Relaxed structures: Pb2Sn2SeTe3

In Pb2Sn2SeTe3, every Sn atom was replaced by Mg, Zn, Ge or Cd. Each began in the structure of Pb2Sn2SeTe3, and the atoms and the lattice relaxed within its symmetry.

Pb2Sn2SeTe3 (Pmmm), unstable to distortion according to a learned potential, relaxed in PBEsol (our DFT code):
{"group": "Pmmm", "cell": {"a": 4.437, "b": 6.305, "c": 8.883}, "sites": [["Pb", "2q", 0, 0, 0.2635], ["Se", "1d", 0.5, 0, 0.5], ["Sn", "1f", 0.5, 0.5, 0], ["Sn", "1h", 0.5, 0.5, 0.5], ["Te", "1b", 0.5, 0, 0], ["Te", "2r", 0, 0.5, 0.2499]]}

Pb2Sn2SeTe3 (Pmmm), unstable to distortion according to a learned potential, relaxed in PBE (CP2K):
{"group": "Pmmm", "cell": {"a": 4.531, "b": 6.439, "c": 9.074}, "sites": [["Pb", "2q", 0, 0, 0.2634], ["Se", "1d", 0.5, 0, 0.5], ["Sn", "1f", 0.5, 0.5, 0], ["Sn", "1h", 0.5, 0.5, 0.5], ["Te", "1b", 0.5, 0, 0], ["Te", "2r", 0, 0.5, 0.2502]]}

Pb2Mg2SeTe3 (Pmmm), unstable to distortion according to a learned potential, relaxed in PBEsol (our DFT code):
{"group": "Pmmm", "cell": {"a": 4.308, "b": 6.188, "c": 8.631}, "sites": [["Mg", "1f", 0.5, 0.5, 0], ["Mg", "1h", 0.5, 0.5, 0.5], ["Pb", "2q", 0, 0, 0.2639], ["Se", "1d", 0.5, 0, 0.5], ["Te", "1b", 0.5, 0, 0], ["Te", "2r", 0, 0.5, 0.2538]]}

Pb2Mg2SeTe3 (Pmmm), unstable to distortion according to a learned potential, relaxed in PBE (CP2K):
{"group": "Pmmm", "cell": {"a": 4.392, "b": 6.304, "c": 8.803}, "sites": [["Mg", "1f", 0.5, 0.5, 0], ["Mg", "1h", 0.5, 0.5, 0.5], ["Pb", "2q", 0, 0, 0.2639], ["Se", "1d", 0.5, 0, 0.5], ["Te", "1b", 0.5, 0, 0], ["Te", "2r", 0, 0.5, 0.254]]}

Pb2Zn2SeTe3 (Pmmm), unstable to distortion according to a learned potential, relaxed in PBEsol (our DFT code):
{"group": "Pmmm", "cell": {"a": 4.218, "b": 6.092, "c": 8.487}, "sites": [["Pb", "2q", 0, 0, 0.2649], ["Se", "1d", 0.5, 0, 0.5], ["Te", "1b", 0.5, 0, 0], ["Te", "2r", 0, 0.5, 0.2586], ["Zn", "1f", 0.5, 0.5, 0], ["Zn", "1h", 0.5, 0.5, 0.5]]}

Pb2Zn2SeTe3 (Pmmm), unstable to distortion according to a learned potential, relaxed in PBE (CP2K):
{"group": "Pmmm", "cell": {"a": 4.306, "b": 6.241, "c": 8.657}, "sites": [["Pb", "2q", 0, 0, 0.2651], ["Se", "1d", 0.5, 0, 0.5], ["Te", "1b", 0.5, 0, 0], ["Te", "2r", 0, 0.5, 0.2585], ["Zn", "1f", 0.5, 0.5, 0], ["Zn", "1h", 0.5, 0.5, 0.5]]}

Pb2Ge2SeTe3 (Pmmm), unstable to distortion according to a learned potential, relaxed in PBEsol (our DFT code):
{"group": "Pmmm", "cell": {"a": 4.311, "b": 6.165, "c": 8.628}, "sites": [["Ge", "1f", 0.5, 0.5, 0], ["Ge", "1h", 0.5, 0.5, 0.5], ["Pb", "2q", 0, 0, 0.2636], ["Se", "1d", 0.5, 0, 0.5], ["Te", "1b", 0.5, 0, 0], ["Te", "2r", 0, 0.5, 0.2503]]}

Pb2Ge2SeTe3 (Pmmm), unstable to distortion according to a learned potential, relaxed in PBE (CP2K):
{"group": "Pmmm", "cell": {"a": 4.4, "b": 6.295, "c": 8.811}, "sites": [["Ge", "1f", 0.5, 0.5, 0], ["Ge", "1h", 0.5, 0.5, 0.5], ["Pb", "2q", 0, 0, 0.2635], ["Se", "1d", 0.5, 0, 0.5], ["Te", "1b", 0.5, 0, 0], ["Te", "2r", 0, 0.5, 0.2507]]}

Pb2Cd2SeTe3 (Pmmm), unstable to distortion according to a learned potential, relaxed in PBEsol (our DFT code):
{"group": "Pmmm", "cell": {"a": 4.318, "b": 6.202, "c": 8.659}, "sites": [["Cd", "1f", 0.5, 0.5, 0], ["Cd", "1h", 0.5, 0.5, 0.5], ["Pb", "2q", 0, 0, 0.2649], ["Se", "1d", 0.5, 0, 0.5], ["Te", "1b", 0.5, 0, 0], ["Te", "2r", 0, 0.5, 0.2544]]}

Pb2Cd2SeTe3 (Pmmm), unstable to distortion according to a learned potential, relaxed in PBE (CP2K):
{"group": "Pmmm", "cell": {"a": 4.413, "b": 6.349, "c": 8.855}, "sites": [["Cd", "1f", 0.5, 0.5, 0], ["Cd", "1h", 0.5, 0.5, 0.5], ["Pb", "2q", 0, 0, 0.265], ["Se", "1d", 0.5, 0, 0.5], ["Te", "1b", 0.5, 0, 0], ["Te", "2r", 0, 0.5, 0.2547]]}

Pb2Zn2SeTe3 (Pmmm), held on the lattice of Pb2Sn2SeTe3, relaxed in r2SCAN (our DFT code):
{"group": "Pmmm", "cell": {"a": 4.488, "b": 6.402, "c": 8.982}, "sites": [["Pb", "2q", 0, 0, 0.2678], ["Se", "1d", 0.5, 0, 0.5], ["Te", "1b", 0.5, 0, 0], ["Te", "2r", 0, 0.5, 0.2697], ["Zn", "1f", 0.5, 0.5, 0], ["Zn", "1h", 0.5, 0.5, 0.5]]}

Pb2Zn2SeTe3 (Pmmm), held on the lattice of Pb2Sn2SeTe3, relaxed in PBEsol (our DFT code):
{"group": "Pmmm", "cell": {"a": 4.429, "b": 6.315, "c": 8.866}, "sites": [["Pb", "2q", 0, 0, 0.2671], ["Se", "1d", 0.5, 0, 0.5], ["Te", "1b", 0.5, 0, 0], ["Te", "2r", 0, 0.5, 0.2698], ["Zn", "1f", 0.5, 0.5, 0], ["Zn", "1h", 0.5, 0.5, 0.5]]}

Pb2Zn2SeTe3 (Pmmm), held on the lattice of Pb2Sn2SeTe3, relaxed in PBE (CP2K):
{"group": "Pmmm", "cell": {"a": 4.523, "b": 6.451, "c": 9.057}, "sites": [["Pb", "2q", 0, 0, 0.2679], ["Se", "1d", 0.5, 0, 0.5], ["Te", "1b", 0.5, 0, 0], ["Te", "2r", 0, 0.5, 0.2723], ["Zn", "1f", 0.5, 0.5, 0], ["Zn", "1h", 0.5, 0.5, 0.5]]}
